Relaxed structures: Ta2WCN2

In Ta2WCN2, every Ta atom was replaced by V or Nb. Each began in the structure of Ta2WCN2, and the atoms and the lattice relaxed within its symmetry.

V2WCN2 (Pm), relaxed in PBEsol (VASP):
{"group": "Pm", "cell": {"a": 4.926, "b": 2.753, "c": 4.992, "beta": 119.53}, "sites": [["C", "1a", 0.6139, 0, 0.9933], ["N", "1a", 0.0044, 0, 0.6218], ["N", "1a", 0.3758, 0, 0.384], ["V", "1a", 0.0064, 0, 0.0001], ["V", "1b", 0.3335, 0.5, 0.6678], ["W", "1b", 0.666, 0.5, 0.333]]}

Nb2WCN2 (Pm), relaxed in PBEsol (VASP):
{"group": "Pm", "cell": {"a": 5.144, "b": 2.869, "c": 5.213, "beta": 119.51}, "sites": [["C", "1a", 0.6077, 0, 0.0079], ["N", "1a", 0.3951, 0, 0.3901], ["N", "1a", 0.9916, 0, 0.6034], ["Nb", "1a", 0.0061, 0, 0.0004], ["Nb", "1b", 0.3337, 0.5, 0.6675], ["W", "1b", 0.6659, 0.5, 0.3307]]}

V2WCN2 (Pm), held on the lattice of Ta2WCN2, relaxed in r2SCAN (VASP):
{"group": "Pm", "cell": {"a": 5.173, "b": 2.891, "c": 5.237, "beta": 119.51}, "sites": [["C", "1a", 0.6225, 0, 0.0005], ["N", "1a", 0.3746, 0, 0.3731], ["N", "1a", 0.9961, 0, 0.6234], ["V", "1a", 0.0064, 0, 0.9994], ["V", "1b", 0.3354, 0.5, 0.6715], ["W", "1b", 0.6651, 0.5, 0.3321]]}

V2WCN2 (Pm), held on the lattice of Ta2WCN2, relaxed in PBEsol (VASP):
{"group": "Pm", "cell": {"a": 5.141, "b": 2.876, "c": 5.212, "beta": 119.46}, "sites": [["C", "1a", 0.6201, 0, 0.9993], ["N", "1a", 0.3755, 0, 0.3757], ["N", "1a", 0.9979, 0, 0.6228], ["V", "1a", 0.0071, 0, 0.9997], ["V", "1b", 0.3341, 0.5, 0.67], ["W", "1b", 0.6653, 0.5, 0.3325]]}
